Relaxed structures: Ti2Rh2Ni2GaAl

One point defect at a time was put into Ti2Rh2Ni2GaAl: Ga vacancy; Al-on-Ga antisite. The perfect cell has 32 atoms. Its lattice was held, and the atoms relaxed.

Ti2Rh2Ni2GaAl (P-4m2), relaxed in r2SCAN:
{"group": "P-4m2", "cell": {"a": 4.189, "c": 6.093}, "sites": [["Al", "1d", 0, 0, 0.5], ["Ga", "1b", 0.5, 0.5, 0], ["Ni", "2g", 0, 0.5, 0.2497], ["Rh", "2g", 0, 0.5, 0.7462], ["Ti", "1a", 0, 0, 0], ["Ti", "1c", 0.5, 0.5, 0.5]]}

Ti2Rh2Ni2GaAl (P-4m2), relaxed in PBEsol:
{"group": "P-4m2", "cell": {"a": 4.169, "c": 6.078}, "sites": [["Al", "1d", 0, 0, 0.5], ["Ga", "1b", 0.5, 0.5, 0], ["Ni", "2g", 0, 0.5, 0.2497], ["Rh", "2g", 0, 0.5, 0.7464], ["Ti", "1a", 0, 0, 0], ["Ti", "1c", 0.5, 0.5, 0.5]]}

Ti2Rh2Ni2GaAl (P-4m2), relaxed in r2SCAN+SOC:
{"group": "P-4m2", "cell": {"a": 4.168, "c": 6.154}, "sites": [["Al", "1d", 0, 0, 0.5], ["Ga", "1b", 0.5, 0.5, 0], ["Ni", "2g", 0, 0.5, 0.2499], ["Rh", "2g", 0, 0.5, 0.7461], ["Ti", "1a", 0, 0, 0], ["Ti", "1c", 0.5, 0.5, 0.5]]}

A neutral Ga vacancy in Ti2Rh2Ni2GaAl (P-4m2), 32-atom cell, relaxed in r2SCAN:
{"group": "I-4m2", "cell": {"a": 8.379, "c": 12.185}, "sites": [["Al", "8h", 0.249, 0.251, 0.25], ["Ga", "2b", 0, 0, 0.5], ["Ga", "4f", 0, 0.5, 0.0006], ["Ni", "8i", 0, 0.248, 0.3768], ["Ni", "8i", 0, 0.2505, 0.8741], ["Rh", "8i", 0, 0.2455, 0.1242], ["Rh", "8i", 0, 0.25, 0.627], ["Ti", "2c", 0, 0.5, 0.25], ["Ti", "2d", 0, 0.5, 0.75], ["Ti", "4e", 0, 0, 0.2484], ["Ti", "8g", 0.2469, 0.2469, 0]]}

A neutral Ga vacancy in Ti2Rh2Ni2GaAl (P-4m2), 32-atom cell, relaxed in PBEsol:
{"group": "I-4m2", "cell": {"a": 8.338, "c": 12.156}, "sites": [["Al", "8h", 0.2488, 0.2512, 0.25], ["Ga", "2b", 0, 0, 0.5], ["Ga", "4f", 0, 0.5, 0.0007], ["Ni", "8i", 0, 0.2481, 0.3766], ["Ni", "8i", 0, 0.2495, 0.875], ["Rh", "8i", 0, 0.2446, 0.1236], ["Rh", "8i", 0, 0.25, 0.627], ["Ti", "2c", 0, 0.5, 0.25], ["Ti", "2d", 0, 0.5, 0.75], ["Ti", "4e", 0, 0, 0.2484], ["Ti", "8g", 0.2471, 0.2471, 0]]}

A neutral Ga vacancy in Ti2Rh2Ni2GaAl (P-4m2), 32-atom cell, relaxed in r2SCAN+SOC:
{"group": "I-4m2", "cell": {"a": 8.337, "c": 12.307}, "sites": [["Al", "8h", 0.249, 0.251, 0.25], ["Ga", "2b", 0, 0, 0.5], ["Ga", "4f", 0, 0.5, 0.0003], ["Ni", "8i", 0, 0.2486, 0.3772], ["Ni", "8i", 0, 0.2502, 0.8738], ["Rh", "8i", 0, 0.2455, 0.1244], ["Rh", "8i", 0, 0.2498, 0.6269], ["Ti", "2c", 0, 0.5, 0.25], ["Ti", "2d", 0, 0.5, 0.75], ["Ti", "4e", 0, 0, 0.2489], ["Ti", "8g", 0.2464, 0.2464, 0]]}

A neutral Al-on-Ga antisite in Ti2Rh2Ni2GaAl (P-4m2), 32-atom cell, relaxed in r2SCAN:
{"group": "I-4m2", "cell": {"a": 8.379, "c": 12.185}, "sites": [["Al", "2a", 0, 0, 0], ["Al", "8h", 0.2498, 0.2502, 0.25], ["Ga", "2b", 0, 0, 0.5], ["Ga", "4f", 0, 0.5, 0.5001], ["Ni", "8i", 0, 0.2497, 0.877], ["Ni", "8i", 0, 0.2502, 0.3731], ["Rh", "8i", 0, 0.2487, 0.1249], ["Rh", "8i", 0, 0.2496, 0.6279], ["Ti", "2c", 0, 0.5, 0.25], ["Ti", "2d", 0, 0.5, 0.75], ["Ti", "4e", 0, 0, 0.2492], ["Ti", "8g", 0.2485, 0.2485, 0.5]]}

A neutral Al-on-Ga antisite in Ti2Rh2Ni2GaAl (P-4m2), 32-atom cell, relaxed in PBEsol:
{"group": "I-4m2", "cell": {"a": 8.338, "c": 12.156}, "sites": [["Al", "2d", 0, 0.5, 0.75], ["Al", "8g", 0.2499, 0.2499, 0], ["Ga", "2c", 0, 0.5, 0.25], ["Ga", "4e", 0, 0, 0.2501], ["Ni", "8i", 0, 0.2499, 0.1234], ["Ni", "8i", 0, 0.2502, 0.6268], ["Rh", "8i", 0, 0.2504, 0.3777], ["Rh", "8i", 0, 0.2512, 0.8749], ["Ti", "2a", 0, 0, 0], ["Ti", "2b", 0, 0, 0.5], ["Ti", "4f", 0, 0.5, 0.5008], ["Ti", "8h", 0.2485, 0.2515, 0.25]]}

A neutral Al-on-Ga antisite in Ti2Rh2Ni2GaAl (P-4m2), 32-atom cell, relaxed in r2SCAN+SOC:
{"group": "I-4m2", "cell": {"a": 8.337, "c": 12.307}, "sites": [["Al", "2a", 0, 0, 0], ["Al", "8h", 0.2498, 0.2502, 0.25], ["Ga", "2b", 0, 0, 0.5], ["Ga", "4f", 0, 0.5, 0.5003], ["Ni", "8i", 0, 0.2499, 0.3726], ["Ni", "8i", 0, 0.25, 0.8772], ["Rh", "8i", 0, 0.249, 0.1246], ["Rh", "8i", 0, 0.2494, 0.6283], ["Ti", "2c", 0, 0.5, 0.25], ["Ti", "2d", 0, 0.5, 0.75], ["Ti", "4e", 0, 0, 0.2487], ["Ti", "8g", 0.2481, 0.2481, 0.5]]}
